Hf4VC2N3 (I4mm)

Hf4VC2N3 was built from Ti4CrC2N3 (I4mm; itself made from TiN by substitution) by replacing Ti by Hf, then replacing Cr by V.

Method
We optimised the atoms and lattice with plane-wave PBEsol in our DFT code, keeping the symmetry. We then ran the hybrid HSE06 (our DFT code) on the result. For comparison we relaxed it with the machine-learned potential SevenNet-l3i5 and OFR2 (VASP).

Computing times, on virtual CPUs of a shared AMD EPYC server
Method | k-points | One run
PBEsol (our DFT code) | 9×9×9 | 65 s on 1 CPU
OFR2 (VASP) | 9×9×9 | not given
r2SCAN (VASP) | 9×9×9 | not given
HISS (our DFT code) | 5×5×5 | 77 s on 2 CPUs
HSE06 (our DFT code) | 9×9×9 | 60 s on 16 CPUs
SevenNet-l3i5 | n/a | under 1 s on 1 CPU
PBEsol+DMFT (w2dynamics) | 12×12×12 | not given
One run is the wall time to compute the 10-atom cell from scratch, at fixed geometry with those k-points, plus any analysis of its bands, orbitals and charges, which differs between methods. DMFT's k-points and times are for primitive cells, which can have fewer atoms, and one run covers its bands and all the iterations of its loop.

The formation energy's elemental references include diamond-cubic C. HSE06 tends to make a metal's bands too wide and its moments too large, so a GGA is often nearer to measurement. OFR2 is an orbital-free form of r2SCAN, made for metals, which takes the density's Laplacian in place of the kinetic energy density. The density of states is a broadened average over interpolated bands, and can be 20% or more from the value at the Fermi level itself.

Properties
Property | PBEsol | HSE06 | SevenNet-l3i5 | OFR2
Formation energy (eV/atom) | −1.378 | n/a | −1.310 | −1.499
Volume per atom (Å³) | 11.17 | n/a | 11.73 | 11.22
Bulk modulus (GPa) | n/a | n/a | 230 | n/a
Density of states at E_F (states/eV per atom) | 0.41 | 0.34 | n/a | 0.42
Highest phonon at Γ (cm⁻¹) | 771 | n/a | 757 | n/a

It has no band gap in PBEsol, and the states at the Fermi level are mainly V d and Hf d. It has none in HSE06 either. Dynamical mean-field theory (PBEsol+DMFT in w2dynamics; U = 5.8 eV and J = 0.64 eV on V d; a static U of 6 eV on N p) describes the paramagnet at 600 K. Such results depend on U and J, and some true Mott insulators stay metals. The paramagnet is a Fermi liquid. It has a mass enhancement of 1.2 and no large unscreened d moment.

Stability
At 0 K, PBEsol finds no imaginary vibration at the zone centre.

Structure
data_Hf4VC2N3
_symmetry_space_group_name_H-M 'I4mm'
_symmetry_Int_Tables_number 107
_cell_length_a 3.157
_cell_length_b 3.157
_cell_length_c 22.408
_cell_angle_alpha 90
_cell_angle_beta 90
_cell_angle_gamma 90
loop_
_atom_site_label
_atom_site_fract_x
_atom_site_fract_y
_atom_site_fract_z
C1 0 0 0.9036
C2 0 0 0.5001
N1 0 0 0.2993
N2 0 0 0.6998
N3 0 0 0.0982
Hf1 0 0 0.4039
Hf2 0 0 0.8028
Hf3 0 0 0.1991
Hf4 0 0 0.5956
V1 0 0 0.9977